Tetragonal PbSi5C6 from first principles

This crystal was derived from SnSi5C6 (P-4m2; itself made from SiC by substitution) by replacing Sn by Pb.

We optimised the atoms and lattice with plane-wave r2SCAN in our DFT code, keeping the symmetry. We then ran the hybrid HSE06 (our DFT code) on the result.

Computing times, on virtual CPUs of a shared AMD EPYC server
Method | k-points | One run
r2SCAN (our DFT code) | 8×8×2 | 31 s on 1 CPU
r2SCAN+D3(BJ) (VASP) | 8×8×2 | not given
TASK (GPAW) | 8×8×2 | not given
HSE06 (our DFT code) | 4×4×1 | 25 s on 1 CPU
M11 (VASP) | 4×4×1 | not given
One run is the wall time to compute the 12-atom cell from scratch, at fixed geometry with those k-points, plus any analysis of its bands, orbitals and charges, which differs between methods.

Spin-orbit coupling is left out of the properties listed below, though the crystal holds Pb. The formation energy's elemental references include diamond-cubic C. For the thermal conductivity, force constants were fitted to randomly displaced supercells, with k-meshes of their own, for the phonons' Boltzmann equation with three-phonon, four-phonon and isotope scattering. The crystal is perfect, ordered and at its 0 K volume, and conduction and scattering by electrons are left out. With r2SCAN or PBEsol, half of about 90 measured crystals came within a fifth and nine in ten within a factor of 2, not counting the softest and most anharmonic, for which no value is given. A random alloy can conduct several times less than an ordered one, and tens of times less if its masses differ widely. A learned potential lacks long-range dipole forces, and is typically 10 to 25% from DFT.

Property | Method and value
Band gap (eV) | r2SCAN gives 1.08, HSE06 gives 1.58
Formation energy (eV/atom) | r2SCAN gives 0.034
Volume per atom (Å³) | r2SCAN gives 11.44
Mean lattice thermal conductivity at 300 K (W/(m K)) | r2SCAN gives 131

In r2SCAN the gap is indirect; the valence edge is mainly C p; the conduction edge is mainly Si p and C s. M11 typically makes a semiconductor's gap 4.2 eV too wide. The hybrid M11 in the program VASP disagrees on the band gap, giving 6.41 eV. Local-orbital PBEsol in the program SIESTA disagrees on the band gap, giving 0.62 eV.

At 0 K, r2SCAN finds no imaginary vibration at the zone centre. In r2SCAN it is unstable against its elements.

data_PbSi5C6
_symmetry_space_group_name_H-M 'P-4m2'
_symmetry_Int_Tables_number 115
_cell_length_a 3.173
_cell_length_b 3.173
_cell_length_c 13.634
_cell_angle_alpha 90
_cell_angle_beta 90
_cell_angle_gamma 90
loop_
_atom_site_label
_atom_site_fract_x
_atom_site_fract_y
_atom_site_fract_z
C1 0 0.5 0.0783
C2 0.5 0 0.2348
C3 0 0.5 0.3874
Si1 0.5 0.5 0.1566
Si2 0 0 0.3136
Si3 0 0 0
Pb1 0.5 0.5 0.5